Relaxed structures: Sn3Ge5Se2Te6

In Sn3Ge5Se2Te6, one Te atom in 18 (site 1 of 6) was replaced by Sb or I. All runs used one cell of 48 atoms, in which the atoms and the lattice relaxed.

Sn3Ge5Se2Te6 (Cm), relaxed in LDA (CP2K):
{"group": "Cm", "cell": {"a": 7.446, "b": 4.182, "c": 27.415, "beta": 94.2}, "sites": [["Ge", "2a", 0.2332, 0.5, 0.2498], ["Ge", "2a", 0.2464, 0, 0.7422], ["Ge", "2a", 0.3679, 0.5, 0.6196], ["Ge", "2a", 0.3695, 0, 0.1431], ["Ge", "2a", 0.4952, 0, 0.4965], ["Se", "2a", 0.0999, 0, 0.1985], ["Se", "2a", 0.4689, 0, 0.307], ["Sn", "2a", 0.0115, 0, 0.0118], ["Sn", "2a", 0.1236, 0, 0.3651], ["Sn", "2a", 0.1337, 0.5, 0.8728], ["Te", "2a", 0.0903, 0.5, 0.6835], ["Te", "2a", 0.2161, 0, 0.5604], ["Te", "2a", 0.2229, 0.5, 0.083], ["Te", "2a", 0.3421, 0.5, 0.4375], ["Te", "2a", 0.3451, 0, 0.9444], ["Te", "2a", 0.4646, 0.5, 0.8058]]}

Sb substituting for Te (site 1 of 6) in Sn3Ge5Se2Te6 (Cm), 1 in 18, relaxed in r2SCAN (our DFT code):
48
Lattice="-3.9693 -6.3037 -0.0127 3.9693 -6.3037 0.0127 -1.2666 0 27.6427" pbc="T T T"
Sn -0.055 -8.347 0.205
Sn -3.9 -6.304 0.212
Sn -0.055 -4.261 0.205
Te -2.305 -8.408 2.219
Te 1.673 -6.304 2.232
Te -2.305 -4.199 2.219
Ge -1.353 -10.514 3.832
Ge -1.339 -6.304 3.818
Ge -1.353 -2.094 3.832
Se 0.617 -8.405 5.472
Se -3.354 -6.304 5.45
Se 0.617 -4.203 5.472
Ge -2.481 -8.402 6.847
Ge -2.481 -4.206 6.847
Ge 1.492 -6.304 6.864
Se -0.49 -10.508 8.522
Se -0.49 -6.304 8.524
Se -0.49 -2.1 8.522
Sn 0.55 -8.406 10.104
Sn -3.417 -6.304 10.091
Sn 0.55 -4.201 10.104
Te -1.693 -8.406 12.12
Te 2.276 -6.304 12.13
Te -1.693 -4.202 12.12
Ge -0.724 -10.508 13.744
Ge -0.725 -6.304 13.748
Ge -0.724 -2.099 13.744
Te 1.084 -8.403 15.537
Te -2.882 -6.304 15.531
Te 1.084 -4.204 15.537
Ge -1.912 -8.41 17.153
Ge 2.055 -6.304 17.155
Ge -1.912 -4.197 17.153
Te -0.088 -6.304 18.938
Te -0.081 -10.505 18.953
Te -0.081 -2.102 18.953
Ge 0.906 -8.404 20.559
Ge -3.029 -6.304 20.581
Ge 0.906 -4.203 20.559
Te -1.259 -8.411 22.335
Te -1.259 -4.197 22.335
Te 2.735 -6.304 22.364
Sn -0.064 -10.547 24.18
Sn -0.198 -6.304 24.182
Sn -0.064 -2.061 24.18
Te -2.398 -10.519 26.11
Sb -2.479 -6.304 26.078
Te -2.398 -2.089 26.11

Sb substituting for Te (site 1 of 6) in Sn3Ge5Se2Te6 (Cm), 1 in 18, relaxed in PBEsol (our DFT code):
48
Lattice="-3.7142 -6.2748 0.0573 3.7142 -6.2748 -0.0573 -1.6723 0 27.5065" pbc="T T T"
Sn 0.034 -8.317 0.266
Sn -3.586 -6.275 0.331
Sn 0.034 -4.233 0.266
Te 1.479 -6.275 2.241
Te -2.236 -8.369 2.298
Te -2.236 -4.18 2.298
Ge -1.194 -10.464 3.921
Ge -1.171 -6.275 3.896
Ge -1.194 -2.086 3.921
Se 0.386 -8.37 5.43
Se 0.386 -4.18 5.43
Se -3.327 -6.275 5.485
Ge 1.342 -6.275 6.83
Ge -2.376 -8.361 6.887
Ge -2.376 -4.189 6.887
Se -0.763 -10.46 8.44
Se -0.763 -6.275 8.439
Se -0.763 -2.089 8.44
Sn 0.337 -8.368 10.046
Sn 0.337 -4.181 10.046
Sn -3.371 -6.275 10.107
Te 1.803 -6.275 12.016
Te -1.914 -8.368 12.075
Te -1.914 -4.182 12.075
Ge -0.824 -10.463 13.697
Ge -0.832 -6.275 13.7
Ge -0.824 -2.087 13.697
Te 0.656 -8.363 15.399
Te 0.656 -4.187 15.399
Te -3.058 -6.275 15.462
Ge 1.734 -6.275 17.033
Ge -1.978 -8.376 17.099
Ge -1.978 -4.173 17.099
Te -0.49 -10.454 18.787
Te -0.496 -6.275 18.775
Te -0.49 -2.095 18.787
Ge 0.621 -8.363 20.411
Ge 0.621 -4.187 20.411
Ge -3.083 -6.275 20.511
Te -1.642 -8.369 22.137
Te 2.074 -6.275 22.093
Te -1.642 -4.181 22.137
Sn -0.421 -10.502 24.039
Sn -0.523 -6.275 24.041
Sn -0.421 -2.047 24.039
Te -2.77 -10.461 25.969
Sb -2.799 -6.275 25.955
Te -2.77 -2.089 25.969

Sb substituting for Te (site 1 of 6) in Sn3Ge5Se2Te6 (Cm), 1 in 18, relaxed in LDA (CP2K):
48
Lattice="-3.7279 -6.244 0.0493 3.7279 -6.244 -0.0493 -1.6197 0 27.2362" pbc="T T T"
Sn 0.008 -8.271 0.254
Sn -3.625 -6.244 0.318
Sn 0.008 -4.217 0.254
Te 1.513 -6.244 2.206
Te -2.22 -8.329 2.255
Te -2.22 -4.159 2.255
Ge -1.194 -6.244 3.848
Ge -1.212 -10.412 3.87
Ge -1.212 -2.076 3.87
Se 0.428 -8.328 5.374
Se -3.296 -6.244 5.419
Se 0.428 -4.16 5.374
Ge -2.381 -8.322 6.81
Ge 1.349 -6.244 6.762
Ge -2.381 -4.166 6.81
Se -0.717 -10.408 8.354
Se -0.716 -6.244 8.354
Se -0.717 -2.08 8.354
Sn 0.349 -8.327 9.932
Sn 0.349 -4.161 9.932
Sn -3.375 -6.244 9.982
Te -1.871 -8.327 11.926
Te 1.859 -6.244 11.875
Te -1.871 -4.161 11.926
Ge -0.82 -10.41 13.543
Ge -0.827 -6.244 13.545
Ge -0.82 -2.078 13.543
Te 0.715 -8.322 15.246
Te 0.715 -4.166 15.246
Te -3.012 -6.244 15.3
Ge -1.974 -8.334 16.931
Ge 1.75 -6.244 16.871
Ge -1.974 -4.154 16.931
Te -0.43 -10.404 18.621
Te -0.437 -6.244 18.607
Te -0.43 -2.084 18.621
Ge 0.633 -8.324 20.237
Ge 0.633 -4.164 20.237
Ge -3.076 -6.244 20.332
Te 2.145 -6.244 21.923
Te -1.585 -8.33 21.959
Te -1.585 -4.158 21.959
Sn -0.4 -10.455 23.827
Sn -0.505 -6.244 23.828
Sn -0.4 -2.033 23.827
Te -2.71 -10.411 25.726
Sb -2.743 -6.244 25.712
Te -2.71 -2.077 25.726

I substituting for Te (site 1 of 6) in Sn3Ge5Se2Te6 (Cm), 1 in 18, relaxed in r2SCAN (our DFT code):
48
Lattice="-3.9325 -6.4042 0.0033 3.9325 -6.4042 -0.0033 -1.3692 0 27.7098" pbc="T T T"
Sn -3.914 -6.404 0.398
Sn 0.173 -8.686 0.472
Sn 0.173 -4.122 0.472
Te 1.672 -6.404 2.349
Te -2.22 -8.554 2.361
Te -2.22 -4.254 2.361
Ge -1.345 -10.695 4.022
Ge -1.329 -6.404 4.048
Ge -1.345 -2.113 4.022
Se 0.533 -8.522 5.557
Se -3.363 -6.404 5.578
Se 0.533 -4.286 5.557
Ge -2.535 -8.553 6.944
Ge 1.387 -6.404 6.937
Ge -2.535 -4.255 6.944
Se -0.603 -10.669 8.557
Se -0.61 -6.404 8.559
Se -0.603 -2.14 8.557
Sn 0.439 -8.538 10.098
Sn -3.492 -6.404 10.096
Sn 0.439 -4.271 10.098
Te -1.817 -8.538 12.12
Te 2.116 -6.404 12.118
Te -1.817 -4.271 12.12
Ge -0.834 -10.675 13.694
Ge -0.834 -6.404 13.695
Ge -0.834 -2.134 13.694
Te 0.943 -8.536 15.51
Te -2.995 -6.404 15.514
Te 0.943 -4.272 15.51
Ge -1.997 -8.539 17.064
Ge 1.934 -6.404 17.067
Ge -1.997 -4.269 17.064
Te -0.188 -10.675 18.912
Te -0.198 -6.404 18.929
Te -0.188 -2.134 18.912
Ge -3.074 -6.404 20.419
Ge 0.85 -8.543 20.456
Ge 0.85 -4.265 20.456
Te -1.282 -8.53 22.34
Te 2.654 -6.404 22.345
Te -1.282 -4.279 22.34
Sn 0.04 -6.404 23.992
Sn -0.143 -10.62 24.133
Sn -0.143 -2.188 24.133
Te -2.408 -10.664 26.236
I -2.362 -6.404 26.228
Te -2.408 -2.144 26.236

I substituting for Te (site 1 of 6) in Sn3Ge5Se2Te6 (Cm), 1 in 18, relaxed in PBEsol (our DFT code):
48
Lattice="-3.7239 -6.3511 0.0637 3.7239 -6.3511 -0.0637 -1.7222 0 27.3904" pbc="T T T"
Sn 0.174 -8.581 0.483
Sn -3.704 -6.351 0.52
Sn 0.174 -4.121 0.483
Te 1.475 -6.351 2.343
Te -2.214 -8.456 2.407
Te -2.214 -4.246 2.407
Ge -1.187 -10.584 4.056
Ge -1.173 -6.351 4.109
Ge -1.187 -2.118 4.056
Se 0.343 -8.469 5.47
Se -3.373 -6.351 5.542
Se 0.343 -4.233 5.47
Ge -2.413 -8.467 6.928
Ge 1.312 -6.351 6.856
Ge -2.413 -4.235 6.928
Se -0.834 -10.586 8.413
Se -0.827 -6.351 8.412
Se -0.834 -2.116 8.413
Sn 0.285 -8.471 9.961
Sn -3.438 -6.351 10.024
Sn 0.285 -4.231 9.961
Te 1.735 -6.351 11.934
Te -1.988 -8.467 11.998
Te -1.988 -4.235 11.998
Ge -0.88 -10.584 13.55
Ge -0.874 -6.351 13.55
Ge -0.88 -2.118 13.55
Te 0.599 -8.466 15.291
Te 0.599 -4.236 15.291
Te -3.127 -6.351 15.356
Ge 1.723 -6.351 16.834
Ge -2.015 -8.468 16.901
Ge -2.015 -4.234 16.901
Te -0.53 -10.582 18.653
Te -0.527 -6.351 18.657
Te -0.53 -2.121 18.653
Ge 0.62 -8.467 20.206
Ge -3.087 -6.351 20.21
Ge 0.62 -4.236 20.206
Te 2.085 -6.351 21.944
Te -1.665 -8.453 22.014
Te -1.665 -4.25 22.014
Sn -0.492 -10.515 23.821
Sn -0.326 -6.351 23.766
Sn -0.492 -2.187 23.821
Te -2.789 -10.583 25.916
I -2.768 -6.351 25.917
Te -2.789 -2.119 25.916

I substituting for Te (site 1 of 6) in Sn3Ge5Se2Te6 (Cm), 1 in 18, relaxed in LDA (CP2K):
48
Lattice="-3.7291 -6.3166 0.0565 3.7291 -6.3166 -0.0565 -1.6735 0 27.2098" pbc="T T T"
Sn 0.161 -8.539 0.479
Sn -3.707 -6.317 0.486
Sn 0.161 -4.094 0.479
Te 1.503 -6.317 2.302
Te -2.191 -8.416 2.368
Te -2.191 -4.218 2.368
Ge -1.21 -10.533 4.014
Ge -1.21 -2.1 4.014
Ge -1.19 -6.317 4.065
Se 0.377 -8.42 5.43
Se 0.377 -4.213 5.43
Se -3.336 -6.317 5.497
Ge 1.306 -6.317 6.809
Ge -2.423 -8.423 6.873
Ge -2.423 -4.211 6.873
Se -0.794 -10.528 8.357
Se -0.788 -6.317 8.357
Se -0.794 -2.105 8.357
Sn 0.285 -8.425 9.886
Sn -3.444 -6.317 9.941
Sn 0.285 -4.208 9.886
Te 1.775 -6.317 11.836
Te -1.953 -8.421 11.893
Te -1.953 -4.212 11.893
Ge -0.883 -10.527 13.444
Ge -0.877 -6.317 13.444
Ge -0.883 -2.106 13.444
Te 0.645 -8.419 15.189
Te -3.087 -6.317 15.247
Te 0.645 -4.214 15.189
Ge 1.727 -6.317 16.731
Ge -2.016 -8.422 16.788
Ge -2.016 -4.211 16.788
Te -0.476 -10.525 18.548
Te -0.476 -2.108 18.548
Te -0.476 -6.317 18.554
Ge 0.631 -8.421 20.095
Ge -3.078 -6.317 20.095
Ge 0.631 -4.212 20.095
Te 2.147 -6.317 21.849
Te -1.602 -8.409 21.911
Te -1.602 -4.224 21.911
Sn -0.293 -6.317 23.615
Sn -0.456 -10.467 23.691
Sn -0.456 -2.166 23.691
Te -2.724 -10.525 25.755
I -2.699 -6.317 25.755
Te -2.724 -2.108 25.755
